Monoclinic MgRuO4 from first principles

The starting structure is a calculated one from the Alexandria database (agm003753099).

Method
Our DFT code relaxed the cell in r2SCAN, with our DFT code's soft PAW datasets, plane waves to 500 eV, Gaussian smearing of 0.1 eV. A copy was also relaxed with PBEsol (our DFT code) and the machine-learned potential SevenNet-l3i5.

Computing times, on virtual CPUs of a shared AMD EPYC server
Method | k-points | One run
r2SCAN (our DFT code) | 6×7×7 | 66 s on 1 CPU
r2SCAN (VASP) | 6×7×7 | not given
PBEsol (our DFT code) | 6×7×7 | 39 s on 1 CPU
MS0 (VASP) | 6×7×7 | not given
r2SCAN (our DFT code, second run) | 6×7×7 | 45 s on 1 CPU
SevenNet-l3i5 | n/a | under 1 s on 1 CPU
PBEsol+DMFT (w2dynamics) | 8×8×6 | not given
One run is the wall time to compute the 12-atom cell from scratch, at fixed geometry with those k-points, plus any analysis of its bands, orbitals and charges, which differs between methods. DMFT's k-points and times are for primitive cells, which can have fewer atoms, and one run covers its bands and all the iterations of its loop.

The density of states is a broadened average over interpolated bands, and can be 20% or more from the value at the Fermi level itself.

Structure
The crystal is monoclinic (P21/c). Its primitive cell in POSCAR format:
MgRuO4
1.0
5.5883 0 -0.0438
0 4.5252 0
-2.2191 0 5.0256
O Mg Ru
8 2 2
Direct
0.1908 0.2068 0.3661
0.8092 0.7932 0.6339
0.8092 0.7068 0.1339
0.1908 0.2932 0.8661
0.3513 0.734 0.6762
0.6487 0.266 0.3238
0.6487 0.234 0.8238
0.3513 0.766 0.1762
0 0 0
0 0.5 0.5
0.5 0 0.5
0.5 0.5 0

Stability
At 0 K, PBEsol finds no imaginary vibration at the zone centre, though SevenNet-l3i5 finds it unstable, with imaginary vibration at the zone centre (down to 83i cm⁻¹).

Properties
Property | Method and value
Formation energy (eV/atom) | r2SCAN gives −1.542, PBEsol gives −1.477, SevenNet-l3i5 gives −1.384
Volume per atom (Å³) | r2SCAN gives 10.55, PBEsol gives 10.53, SevenNet-l3i5 gives 11.04
Bulk modulus (GPa) | PBEsol gives 140, SevenNet-l3i5 gives 154
Density of states within 0.4 eV of E_F (states/eV per atom) | r2SCAN gives 0.64, PBEsol gives 0.65
Shear modulus (GPa) | PBEsol gives 81, SevenNet-l3i5 gives 60

It has no band gap in r2SCAN, and the states at the Fermi level are mainly Ru d and O p. Dynamical mean-field theory (PBEsol+DMFT in w2dynamics; U = 4.8 eV and J = 0.62 eV on Ru d; a static U of 8 eV on O p) describes the paramagnet at 600 K. Such results depend on U and J, and some true Mott insulators stay metals. The paramagnet is a bad metal, in which d electrons of Ru scatter too strongly to form quasiparticles, so it has no mass enhancement. It has unscreened d moments of up to 0.9 μB.